Relaxed structures: Zr3TiAs4

Hydrostatic pressure was applied to Zr3TiAs4. The atoms and the lattice relaxed at each pressure.

Zr3TiAs4 (P3m1), relaxed in PBEsol:
{"group": "P3m1", "cell": {"a": 3.739, "c": 12.606}, "sites": [["As", "1a", 0, 0, 0.6513], ["As", "1b", "1/3", "2/3", 0.1364], ["As", "1c", "2/3", "1/3", 0.3937], ["As", "1c", "2/3", "1/3", 0.8773], ["Ti", "1b", "1/3", "2/3", 0.7746], ["Zr", "1a", 0, 0, 0.2733], ["Zr", "1a", 0, 0, 0.9999], ["Zr", "1b", "1/3", "2/3", 0.5142]]}

Zr3TiAs4 (P3m1), relaxed in HSE06:
{"group": "P3m1", "cell": {"a": 3.761, "c": 12.639}, "sites": [["As", "1a", 0, 0, 0.6517], ["As", "1b", "1/3", "2/3", 0.1363], ["As", "1c", "2/3", "1/3", 0.3938], ["As", "1c", "2/3", "1/3", 0.8769], ["Ti", "1b", "1/3", "2/3", 0.775], ["Zr", "1a", 0, 0, 0.2735], ["Zr", "1a", 0, 0, 0.9996], ["Zr", "1b", "1/3", "2/3", 0.5141]]}

Zr3TiAs4 (P3m1), at 2.5 GPa, relaxed in r2SCAN:
{"group": "P3m1", "cell": {"a": 3.76, "c": 12.616}, "sites": [["As", "1a", 0, 0, 0.651], ["As", "1b", "1/3", "2/3", 0.1364], ["As", "1c", "2/3", "1/3", 0.3936], ["As", "1c", "2/3", "1/3", 0.8776], ["Ti", "1b", "1/3", "2/3", 0.7743], ["Zr", "1a", 0, 0, 0.0003], ["Zr", "1a", 0, 0, 0.273], ["Zr", "1b", "1/3", "2/3", 0.5146]]}

Zr3TiAs4 (P3m1), at 2.5 GPa, relaxed in PBEsol:
{"group": "P3m1", "cell": {"a": 3.713, "c": 12.548}, "sites": [["As", "1a", 0, 0, 0.6516], ["As", "1b", "1/3", "2/3", 0.1363], ["As", "1c", "2/3", "1/3", 0.3938], ["As", "1c", "2/3", "1/3", 0.8772], ["Ti", "1b", "1/3", "2/3", 0.7745], ["Zr", "1a", 0, 0, 0.2733], ["Zr", "1a", 0, 0, 0.9999], ["Zr", "1b", "1/3", "2/3", 0.5144]]}

Zr3TiAs4 (P3m1), at 2.5 GPa, relaxed in HSE06:
{"group": "P3m1", "cell": {"a": 3.735, "c": 12.581}, "sites": [["As", "1a", 0, 0, 0.6519], ["As", "1b", "1/3", "2/3", 0.1362], ["As", "1c", "2/3", "1/3", 0.3938], ["As", "1c", "2/3", "1/3", 0.8768], ["Ti", "1b", "1/3", "2/3", 0.7749], ["Zr", "1a", 0, 0, 0.2734], ["Zr", "1a", 0, 0, 0.9996], ["Zr", "1b", "1/3", "2/3", 0.5142]]}

Zr3TiAs4 (P3m1), at 5 GPa, relaxed in r2SCAN:
{"group": "P3m1", "cell": {"a": 3.735, "c": 12.559}, "sites": [["As", "1a", 0, 0, 0.6512], ["As", "1b", "1/3", "2/3", 0.1364], ["As", "1c", "2/3", "1/3", 0.3937], ["As", "1c", "2/3", "1/3", 0.8774], ["Ti", "1b", "1/3", "2/3", 0.7742], ["Zr", "1a", 0, 0, 0.0002], ["Zr", "1a", 0, 0, 0.273], ["Zr", "1b", "1/3", "2/3", 0.5147]]}

Zr3TiAs4 (P3m1), at 5 GPa, relaxed in PBEsol:
{"group": "P3m1", "cell": {"a": 3.689, "c": 12.494}, "sites": [["As", "1a", 0, 0, 0.6518], ["As", "1b", "1/3", "2/3", 0.1363], ["As", "1c", "2/3", "1/3", 0.3938], ["As", "1c", "2/3", "1/3", 0.877], ["Ti", "1b", "1/3", "2/3", 0.7744], ["Zr", "1a", 0, 0, 0.2732], ["Zr", "1a", 0, 0, 0.9998], ["Zr", "1b", "1/3", "2/3", 0.5145]]}

Zr3TiAs4 (P3m1), at 5 GPa, relaxed in HSE06:
{"group": "P3m1", "cell": {"a": 3.712, "c": 12.525}, "sites": [["As", "1a", 0, 0, 0.6521], ["As", "1b", "1/3", "2/3", 0.1362], ["As", "1c", "2/3", "1/3", 0.3939], ["As", "1c", "2/3", "1/3", 0.8767], ["Ti", "1b", "1/3", "2/3", 0.7748], ["Zr", "1a", 0, 0, 0.2733], ["Zr", "1a", 0, 0, 0.9995], ["Zr", "1b", "1/3", "2/3", 0.5144]]}

Zr3TiAs4 (P3m1), at 7.5 GPa, relaxed in r2SCAN:
{"group": "P3m1", "cell": {"a": 3.711, "c": 12.507}, "sites": [["As", "1a", 0, 0, 0.6514], ["As", "1b", "1/3", "2/3", 0.1363], ["As", "1c", "2/3", "1/3", 0.3938], ["As", "1c", "2/3", "1/3", 0.8773], ["Ti", "1b", "1/3", "2/3", 0.7741], ["Zr", "1a", 0, 0, 0.0002], ["Zr", "1a", 0, 0, 0.2729], ["Zr", "1b", "1/3", "2/3", 0.5148]]}

Zr3TiAs4 (P3m1), at 7.5 GPa, relaxed in PBEsol:
{"group": "P3m1", "cell": {"a": 3.667, "c": 12.444}, "sites": [["As", "1a", 0, 0, 0.652], ["As", "1b", "1/3", "2/3", 0.1362], ["As", "1c", "2/3", "1/3", 0.3939], ["As", "1c", "2/3", "1/3", 0.8769], ["Ti", "1b", "1/3", "2/3", 0.7743], ["Zr", "1a", 0, 0, 0.2731], ["Zr", "1a", 0, 0, 0.9998], ["Zr", "1b", "1/3", "2/3", 0.5146]]}

Zr3TiAs4 (P3m1), at 7.5 GPa, relaxed in HSE06:
{"group": "P3m1", "cell": {"a": 3.689, "c": 12.473}, "sites": [["As", "1a", 0, 0, 0.6522], ["As", "1b", "1/3", "2/3", 0.1361], ["As", "1c", "2/3", "1/3", 0.3939], ["As", "1c", "2/3", "1/3", 0.8765], ["Ti", "1b", "1/3", "2/3", 0.7747], ["Zr", "1a", 0, 0, 0.2733], ["Zr", "1a", 0, 0, 0.9995], ["Zr", "1b", "1/3", "2/3", 0.5145]]}
